Crystal record: HfZrRe4 (P63mc)

HfZrRe4 was built from HfRe2 (P63/mmc) by replacing 50% of the Hf by Zr in an ordered pattern.

VASP relaxed the cell in r2SCAN, with PBE PAW potentials (Zr_sv, Hf_pv, Re), a 450 eV cutoff, Gaussian smearing of 0.1 eV. That geometry also served for AM05 (VASP). A copy was also relaxed with PBEsol (GPAW) and the machine-learned potential PET-MAD-S 1.6.

Computing times, on virtual CPUs of a shared Intel Xeon server
Method | k-points | One run
r2SCAN (VASP) | 7×7×4 | not given
r2SCAN (GPAW) | 7×7×4 | 4.8 min on 8 CPUs
PBEsol (GPAW) | 7×7×4 | 2.4 min on 8 CPUs
AM05 (VASP) | 7×7×4 | not given
rSCAN (Quantum ESPRESSO) | 7×7×4 | not given
PET-MAD-S 1.6 | n/a | under 1 s on 1 CPU
One run is the wall time to compute the 12-atom cell from scratch, at fixed geometry with those k-points, plus any analysis of its bands, orbitals and charges, which differs between methods.

The density of states is a broadened average over interpolated bands, and can be 20% or more from the value at the Fermi level itself.

The crystal is hexagonal (P63mc). Its primitive cell in extended XYZ format, in Å:
12
Lattice="5.2578 0 0 -2.6289 4.5534 0 0 0 8.6178" pbc="T T T"
Hf 0 3.036 0.526
Hf 2.629 1.518 4.834
Zr 2.629 1.518 8.084
Zr 0 3.036 3.775
Re 0 0 0.007
Re 0 0 4.316
Re 2.629 2.987 2.155
Re -1.273 3.77 6.464
Re 1.273 3.77 6.464
Re 1.356 0.783 2.155
Re 3.902 0.783 2.155
Re 0 1.566 6.464

Property | Method and value
Formation energy (eV/atom) | r2SCAN gives −0.445, PBEsol gives −0.361, PET-MAD-S 1.6 gives −0.425
Volume per atom (Å³) | r2SCAN gives 17.19, PBEsol gives 16.96, PET-MAD-S 1.6 gives 17.24
Bulk modulus (GPa) | PET-MAD-S 1.6 gives 159
Density of states within 0.4 eV of E_F (states/eV per atom) | r2SCAN gives 0.82, PBEsol gives 0.90, AM05 gives 0.90

It has no band gap in r2SCAN, and the states at the Fermi level are mainly Re d.

At 0 K, PET-MAD-S 1.6 finds no imaginary vibration in a supercell of 48 atoms.